Tetragonal Ti8LiPdZn2 from first principles

This crystal was built from Ti4AgZn (P4/mmm) by replacing 50% of the Ag by Pd in an ordered pattern, then replacing Ag by Li.

How was it computed?
Structure relaxed by r2SCAN in our DFT code. Also run on that structure: the hybrid HSE06 (our DFT code). Relaxed separately: PBEsol (our DFT code) and the machine-learned potential PET-OMAD-S.

Computing times, on virtual CPUs of a shared AMD EPYC server
Method | k-points | One run
r2SCAN (our DFT code) | 8×8×8 | 1.9 min on 1 CPU
r2SCAN (VASP) | 8×8×8 | not given
PBEsol (our DFT code) | 8×8×8 | 68 s on 1 CPU
HSE06 (our DFT code) | 8×8×8 | 74 s on 16 CPUs
PET-OMAD-S | n/a | under 1 s on 1 CPU
One run is the wall time to compute the 12-atom cell from scratch, at fixed geometry with those k-points, plus any analysis of its bands, orbitals and charges, which differs between methods.

HSE06 tends to make a metal's bands too wide and its moments too large, so a GGA is often nearer to measurement. The density of states is a broadened average over interpolated bands, and can be 20% or more from the value at the Fermi level itself.

Where are the atoms?
The crystal is tetragonal (I4/mmm). Its primitive cell in POSCAR format:
Ti8LiPdZn2
1.0
0 -4.1963 0
0 0 -4.1963
10.9686 2.0982 2.0982
Ti Zn Pd Li
8 2 1 1
Direct
0.1702 0.1702 0.3405
0.6682 0.6682 0.3363
0.3318 0.3318 0.6637
0.8298 0.8298 0.6595
0.0847 0.5847 0.1694
0.5847 0.0847 0.1694
0.4153 0.9153 0.8306
0.9153 0.4153 0.8306
0.25 0.75 0.5
0.75 0.25 0.5
0 0 0
0.5 0.5 0

What is known of its stability?
At 0 K, PBEsol finds no imaginary vibration at the zone centre.

What does the calculation predict?
Property | r2SCAN | HSE06 | PBEsol | PET-OMAD-S
Formation energy (eV/atom) | −0.179 | n/a | −0.170 | −0.176
Volume per atom (Å³) | 16.10 | n/a | 15.68 | 15.65
Bulk modulus (GPa) | n/a | n/a | 117 | 107
Density of states within 0.4 eV of E_F (states/eV per atom) | 0.78 | 0.50 | 0.89 | n/a
Shear modulus (GPa) | n/a | n/a | 46 | 35
Debye temperature from elasticity (K) | n/a | n/a | 385 | 338
Highest phonon at Γ (cm⁻¹) | n/a | n/a | 450 | 429

It has no band gap in r2SCAN, and the states at the Fermi level are mainly Ti d. It has none in HSE06 either.